Crystal record: Rb2SeBr3Cl3 (R-3m)

This crystal was derived from K2SeBr6 (Fm-3m) by making a 2 + 2 superlattice of Br and Cl (111) planes, then replacing K by Rb.

Method
The geometry is from r2SCAN+D3(BJ) (VASP, 450 eV cutoff) under symmetry constraints. Single-point runs followed with revPBE+D3 (GPAW). Values from PBE+D3(BJ) (VASP) follow a separate relaxation.

Computing times, on virtual CPUs of a shared server
Method | k-points | One run
r2SCAN+D3(BJ) (VASP) | 3×3×3 | not given
r2SCAN+D3(BJ) (GPAW) | 3×3×3 | 32 min on 8 CPUs
PBE+D3(BJ) (VASP) | 3×3×3 | not given
revPBE+D3 (GPAW) | 3×3×3 | 5.9 min on 2 CPUs
r2SCAN+rVV10 (VASP) | 3×3×3 | not given
One run is the wall time to compute the 18-atom cell from scratch, at fixed geometry with those k-points, plus any analysis of its bands, orbitals and charges, which differs between methods.

The formation energy's elemental references include the Br2 molecule.

Structure
data_Rb2SeBr3Cl3
_symmetry_space_group_name_H-M 'R-3m'
_symmetry_Int_Tables_number 166
_cell_length_a 7.264
_cell_length_b 7.264
_cell_length_c 35.362
_cell_angle_alpha 90
_cell_angle_beta 90
_cell_angle_gamma 120
loop_
_atom_site_label
_atom_site_fract_x
_atom_site_fract_y
_atom_site_fract_z
Rb1 0 0 0.3716
Rb2 0 0 0.1199
Se1 0 0 0.252
Cl1 0.3499 0.1749 0.0416
Br1 0.5014 0.0028 0.1231

Se has 3 Br at 2.55 and 3 Cl at 2.44 Å.

Properties
Property | Method and value
Band gap (eV) | r2SCAN+D3(BJ) gives 2.27, PBE+D3(BJ) gives 1.97, revPBE+D3 gives 2.06
Formation energy (eV/atom) | r2SCAN+D3(BJ) gives −1.311, PBE+D3(BJ) gives −1.234
Volume per atom (Å³) | r2SCAN+D3(BJ) gives 29.92, PBE+D3(BJ) gives 30.48

In r2SCAN+D3(BJ) the gap is nearly direct in this ordered cell; the valence edge is mainly Br p.